Relaxed structures: Sn2GeSeTe2

Biaxial strain was applied to Sn2GeSeTe2 in the (0001) plane. Positive strain is tensile. The atoms and the rest of the lattice relaxed, so that the only stress is the imposed one.

Sn2GeSeTe2 (P3m1), relaxed in LDA (CP2K):
{"group": "P3m1", "cell": {"a": 4.234, "c": 10.644}, "sites": [["Ge", "1a", 0, 0, 0.4963], ["Se", "1c", "2/3", "1/3", 0.3344], ["Sn", "1b", "1/3", "2/3", 0.1988], ["Sn", "1c", "2/3", "1/3", 0.8375], ["Te", "1a", 0, 0, 0.9982], ["Te", "1b", "1/3", "2/3", 0.6347]]}

Sn2GeSeTe2 (P3m1), -0.5% biaxial strain in the (0001) plane, relaxed in PBEsol (VASP):
{"group": "P3m1", "cell": {"a": 4.241, "c": 10.692}, "sites": [["Ge", "1a", 0, 0, 0.4944], ["Se", "1c", "2/3", "1/3", 0.3376], ["Sn", "1b", "1/3", "2/3", 0.1972], ["Sn", "1c", "2/3", "1/3", 0.8348], ["Te", "1a", 0, 0, 0.0005], ["Te", "1b", "1/3", "2/3", 0.6355]]}

Sn2GeSeTe2 (P3m1), -0.5% biaxial strain in the (0001) plane, relaxed in LDA (CP2K):
{"group": "P3m1", "cell": {"a": 4.212, "c": 10.703}, "sites": [["Ge", "1a", 0, 0, 0.4965], ["Se", "1c", "2/3", "1/3", 0.3344], ["Sn", "1b", "1/3", "2/3", 0.1988], ["Sn", "1c", "2/3", "1/3", 0.8377], ["Te", "1a", 0, 0, 0.9981], ["Te", "1b", "1/3", "2/3", 0.6346]]}

Sn2GeSeTe2 (P3m1), +0.5% biaxial strain in the (0001) plane, relaxed in PBEsol (VASP):
{"group": "P3m1", "cell": {"a": 4.284, "c": 10.577}, "sites": [["Ge", "1a", 0, 0, 0.4941], ["Se", "1c", "2/3", "1/3", 0.3376], ["Sn", "1b", "1/3", "2/3", 0.1974], ["Sn", "1c", "2/3", "1/3", 0.8345], ["Te", "1a", 0, 0, 0.0007], ["Te", "1b", "1/3", "2/3", 0.6357]]}

Sn2GeSeTe2 (P3m1), +0.5% biaxial strain in the (0001) plane, relaxed in LDA (CP2K):
{"group": "P3m1", "cell": {"a": 4.255, "c": 10.587}, "sites": [["Ge", "1a", 0, 0, 0.4962], ["Se", "1c", "2/3", "1/3", 0.3344], ["Sn", "1b", "1/3", "2/3", 0.1988], ["Sn", "1c", "2/3", "1/3", 0.8373], ["Te", "1a", 0, 0, 0.9984], ["Te", "1b", "1/3", "2/3", 0.6349]]}

Sn2GeSeTe2 (P3m1), +1% biaxial strain in the (0001) plane, relaxed in PBEsol (VASP):
{"group": "P3m1", "cell": {"a": 4.305, "c": 10.52}, "sites": [["Ge", "1a", 0, 0, 0.494], ["Se", "1c", "2/3", "1/3", 0.3376], ["Sn", "1b", "1/3", "2/3", 0.1974], ["Sn", "1c", "2/3", "1/3", 0.8344], ["Te", "1a", 0, 0, 0.0008], ["Te", "1b", "1/3", "2/3", 0.6358]]}

Sn2GeSeTe2 (P3m1), +1% biaxial strain in the (0001) plane, relaxed in LDA (CP2K):
{"group": "P3m1", "cell": {"a": 4.276, "c": 10.53}, "sites": [["Ge", "1a", 0, 0, 0.496], ["Se", "1c", "2/3", "1/3", 0.3345], ["Sn", "1b", "1/3", "2/3", 0.1988], ["Sn", "1c", "2/3", "1/3", 0.8371], ["Te", "1a", 0, 0, 0.9985], ["Te", "1b", "1/3", "2/3", 0.6351]]}

Sn2GeSeTe2 (P3m1), +1% biaxial strain in the (0001) plane, other dimensions held, relaxed in PBEsol (VASP):
{"group": "P3m1", "cell": {"a": 4.305, "c": 10.635}, "sites": [["Ge", "1a", 0, 0, 0.4954], ["Se", "1c", "2/3", "1/3", 0.3362], ["Sn", "1b", "1/3", "2/3", 0.1981], ["Sn", "1c", "2/3", "1/3", 0.8356], ["Te", "1a", 0, 0, 0.9996], ["Te", "1b", "1/3", "2/3", 0.6351]]}

Sn2GeSeTe2 (P3m1), +1% biaxial strain in the (0001) plane, other dimensions held, relaxed in LDA (CP2K):
{"group": "P3m1", "cell": {"a": 4.276, "c": 10.65}, "sites": [["Ge", "1a", 0, 0, 0.4972], ["Se", "1c", "2/3", "1/3", 0.3333], ["Sn", "1b", "1/3", "2/3", 0.1996], ["Sn", "1c", "2/3", "1/3", 0.8382], ["Te", "1a", 0, 0, 0.9974], ["Te", "1b", "1/3", "2/3", 0.6343]]}
